Magnetic moments of Zn2VP2O9 (I4cm)

The starting structure is Materials Project mp-556898.

VASP relaxed the atoms and the lattice in PBE+U, with PBE PAW potentials (O, P, V_pv, Zn), a 520 eV cutoff, Gaussian smearing of 0.05 eV, U = 3.25 eV on V d and 4×4×4 k-points along the computed cell's own vectors. r2SCAN was run once at that geometry, with no U, from the same starting spins. The spins are collinear and spin–orbit coupling is left out, so no moment has an orbital part. An atom's moment is the part within a sphere round it, so the atoms' moments needn't add up to the cell's. In a test, such moments on V to Ni lay typically 0.2 to 0.4 μB from measured ordered moments. In a test, a search of spin orders like the one below ended with antiparallel spins for three in four known antiferromagnets, and with parallel ones for seven in eight ferromagnets.

Computing times, on virtual CPUs of a shared server
Method | k-points | Work | Runs | Total CPU time
PBE+U (VASP) | 4×4×4 | 1 cell of 28 atoms, relaxed | 3 | 88 min
r2SCAN (VASP) | 4×4×4 | 1 cell of 28 atoms, fixed geometry | 1 | 74 min
A total includes any relaxation, mostly from another method's geometry, and further runs for band edges, spin states, other properties or references, whose cells and meshes can differ.

The PBE+U formation energy is against the pure elements, each relaxed by the same method but with no U on V. It includes the fitted corrections of Wang et al. (2021) that the Materials Project uses: −0.687 eV for each O and −1.700 eV for each V. In a test on known compounds, such values lay typically 0.05 eV per atom from measured enthalpies, and over 0.18 in one case of ten. It doesn't show whether the crystal is stable against other compounds.

Property | Method and value
Net spin moment of the 28-atom cell | PBE+U gives 2.00 μB, r2SCAN gives 2.00 μB
Formation energy | PBE+U gives −2.443 eV/atom
Volume | PBE+U gives 13.47 Å³ per atom

In PBE+U the state given has parallel spins, and a gap at the computed k-points. Its spins started with sizes of 3 μB on V. The crystal was first relaxed from a start with parallel spins, and one other pattern of signs was then tried at that geometry. The first state is the one given. The other had antiparallel spins that cancel, and lay within 1 meV per atom of V of it, above or below. So small a difference leaves the true order open. The relaxation kept the symmetry of the atoms and their starting spins. Any distortions of under 0.02 Å were then averaged out.

The crystal is tetragonal, I4cm (No. 108), with a = 9.049 Å, c = 9.212 Å. These and the sites are of the conventional cell, and the computed one has 28 atoms.

Element | Site | Position | Spin moment in PBE+U (μB) | Spin moment in r2SCAN (μB)
O | 4a | 0, 0, 0.0719 | −0.14 | −0.16
O | 8c | 0.3962, 0.1038, 0.2646 | 0.00 | 0.00
O | 16d | 0.1377, 0.1718, 0.3458 | 0.00 | 0.00
O | 8c | 0.1504, 0.3496, 0.0318 | 0.00 | 0.00
P | 8c | 0.3072, 0.1928, 0.3800 | 0.00 | 0.00
V | 4a | 0, 0, 0.3958 | 1.10 | 1.09
Zn | 8c | 0.1191, 0.3809, 0.2345 | 0.00 | 0.00

The measured lattice constant a is 8.9221 Å (Yogi et al., 2015; one of 2 reports), while PBE+U gives 9.049 Å. The measured lattice constant c is 9.0376 Å (Yogi et al., 2015; one of 2 reports), while PBE+U gives 9.212 Å. The measured magnetic order is antiferromagnetic (quoted by Yogi et al., 2015). The measured ordered moment of V is 0.66 μB at 2 K (Yusuf et al., 2010; it includes the orbital moment), while PBE+U gives 1.10 μB.